Relaxed structures: Si3N4

In Si3N4, a fraction x of the Si atoms was replaced by Ge. Every composition used one cell of 14 atoms with 6 of these sites, and the atoms and the lattice relaxed.

Si3N4 (I-43d), relaxed in vdW-DF-cx (SIESTA):
{"group": "I-43d", "cell": {"a": 6.488}, "sites": [["N", "16c", 0.0293, 0.4707, 0.5293], ["Si", "12a", 0, 0.25, 0.375]]}

Si5GeN8 (I-4), relaxed in PBE (Quantum ESPRESSO):
{"group": "I-4", "cell": {"a": 6.539, "c": 6.589}, "sites": [["Ge", "2c", 0, 0.5, 0.25], ["N", "8g", 0.0333, 0.7804, 0.8456], ["N", "8g", 0.0345, 0.7276, 0.4128], ["Si", "2a", 0, 0, 0], ["Si", "8g", 0.1208, 0.2497, 0.6268]]}

SiGe2N4 (I-42d), relaxed in PBE (Quantum ESPRESSO):
{"group": "I-42d", "cell": {"a": 6.792, "c": 6.663}, "sites": [["Ge", "8d", 0.1342, 0.25, 0.625], ["N", "16e", 0.0246, 0.7105, 0.4001], ["Si", "4a", 0, 0, 0]]}

SiGe2N4 (I-42d), relaxed in vdW-DF-cx (SIESTA):
{"group": "I-42d", "cell": {"a": 6.789, "c": 6.657}, "sites": [["Ge", "8d", 0.1354, 0.25, 0.625], ["N", "16e", 0.0192, 0.715, 0.3952], ["Si", "4a", 0, 0, 0]]}

Ge3N4 (I-43d), relaxed in PBE (Quantum ESPRESSO):
{"group": "I-43d", "cell": {"a": 6.878}, "sites": [["Ge", "12a", 0, 0.25, 0.375], ["N", "16c", 0.0271, 0.4729, 0.5271]]}

Ge3N4 (I-43d), relaxed in vdW-DF-cx (SIESTA):
{"group": "I-43d", "cell": {"a": 6.855}, "sites": [["Ge", "12a", 0, 0.25, 0.375], ["N", "16c", 0.0157, 0.4843, 0.5157]]}
